Orthorhombic Fe2PtNi5 from first principles

The starting structure is that of Ni3Fe (Pm-3m), with 1/6 of the Ni replaced by Pt in one ordered arrangement.

How was it computed?
The geometry is from PBEsol (VASP, 450 eV cutoff) under symmetry constraints. Values from the machine-learned potential PET-OMat-S follow a separate relaxation.

Computing times, on virtual CPUs of a shared server
Method | k-points | One run
PBEsol (VASP) | 10×10×5 | 3.2 min on 4 CPUs
PET-OMat-S | n/a | under 1 s on 1 CPU
One run is the wall time to compute the 8-atom cell from scratch, at fixed geometry with those k-points, plus any analysis of its bands, orbitals and charges, which differs between methods.

The density of states is a broadened average over interpolated bands, and can be 20% or more from the value at the Fermi level itself. The spins were started parallel, and another order may lie lower. The k-mesh alone can make changes of about 3% in the density of states, so its trend here is hardly resolved.

Where are the atoms?
data_Fe2PtNi5
_symmetry_space_group_name_H-M 'Pmmm'
_symmetry_Int_Tables_number 47
_cell_length_a 3.567
_cell_length_b 3.568
_cell_length_c 7.091
_cell_angle_alpha 90
_cell_angle_beta 90
_cell_angle_gamma 90
loop_
_atom_site_label
_atom_site_fract_x
_atom_site_fract_y
_atom_site_fract_z
Fe1 0 0 0.2614
Ni1 0.5 0 0
Ni2 0.5 0.5 0.2592
Ni3 0.5 0 0.5
Ni4 0 0.5 0.5
Pt1 0 0.5 0

What does the calculation predict?
Property | PBEsol | PET-OMat-S
Formation energy (eV/atom) | −0.109 | −0.123
Spin moment per atom (μB) | 1.17 | n/a
Volume per atom (Å³) | 11.28 | 11.74
Bulk modulus (GPa) | n/a | 173
Density of states at E_F (states/eV per atom) | 0.81 | n/a

It has no band gap in PBEsol, and the states at the Fermi level are mainly Ni d and Fe d.

What is known of its stability?
At 0 K, PET-OMat-S finds no imaginary vibration in a supercell of 32 atoms.